Relaxed structures: Sc5RhPd4

One point defect at a time was put into Sc5RhPd4: Pd vacancy (8-fold site); Sc-on-Pd antisite (14-fold site). The perfect cell has 40 atoms. Its lattice was held, and the atoms relaxed.

Sc5RhPd4 (P4/mmm), relaxed in r2SCAN:
{"group": "P4/mmm", "cell": {"a": 3.293, "c": 16.222}, "sites": [["Pd", "2h", 0.5, 0.5, 0.1016], ["Pd", "2h", 0.5, 0.5, 0.3027], ["Rh", "1d", 0.5, 0.5, 0.5], ["Sc", "1a", 0, 0, 0], ["Sc", "2g", 0, 0, 0.2014], ["Sc", "2g", 0, 0, 0.4042]]}

Sc5RhPd4 (P4/mmm), relaxed in PBEsol:
{"group": "P4/mmm", "cell": {"a": 3.268, "c": 16.073}, "sites": [["Pd", "2h", 0.5, 0.5, 0.1016], ["Pd", "2h", 0.5, 0.5, 0.3026], ["Rh", "1d", 0.5, 0.5, 0.5], ["Sc", "1a", 0, 0, 0], ["Sc", "2g", 0, 0, 0.2014], ["Sc", "2g", 0, 0, 0.4042]]}
